Tetragonal HfFePdSi2 from first principles

HfFePdSi2 was modelled from ZrFePdSi2 (I-4m2; itself made from LaCo2Si2 by substitution) by replacing Zr by Hf.

We optimised the atoms and lattice with plane-wave PBE in VASP, keeping the symmetry. We then ran r2SCAN (VASP) on the result. For comparison we relaxed it with the machine-learned potential PET-OMat-S.

Computing times, on virtual CPUs of a shared server
Method | k-points | One run
PBE (VASP) | 10×10×10 | 71 s on 1 CPU
r2SCAN (VASP) | 10×10×10 | 2.2 min on 2 CPUs
PET-OMat-S | n/a | under 1 s on 1 CPU
One run is the wall time to compute the 5-atom cell from scratch, at fixed geometry with those k-points, plus any analysis of its bands, orbitals and charges, which differs between methods.

The density of states is a broadened average over interpolated bands, and can be 20% or more from the value at the Fermi level itself. The properties listed below are for a state with no moment on Fe.

Method | Formation energy (eV/atom) | Volume per atom (Å³) | Bulk modulus (GPa) | Density of states at E_F (states/eV per atom)
PBE | −0.608 | 14.66 | n/a | 0.52
PET-OMat-S | −0.609 | 14.63 | 176 | n/a
r2SCAN | n/a | n/a | n/a | 0.45

It has no band gap in PBE, and the states at the Fermi level are mainly Fe d and Hf d.

At 0 K, PET-OMat-S finds no imaginary vibration in a supercell of 40 atoms.

data_HfFePdSi2
_symmetry_space_group_name_H-M 'I-4m2'
_symmetry_Int_Tables_number 119
_cell_length_a 3.845
_cell_length_b 3.845
_cell_length_c 9.918
_cell_angle_alpha 90
_cell_angle_beta 90
_cell_angle_gamma 90
loop_
_atom_site_label
_atom_site_fract_x
_atom_site_fract_y
_atom_site_fract_z
Si1 0 0 0.3841
Fe1 0 0.5 0.25
Hf1 0 0 0
Pd1 0.5 0 0.25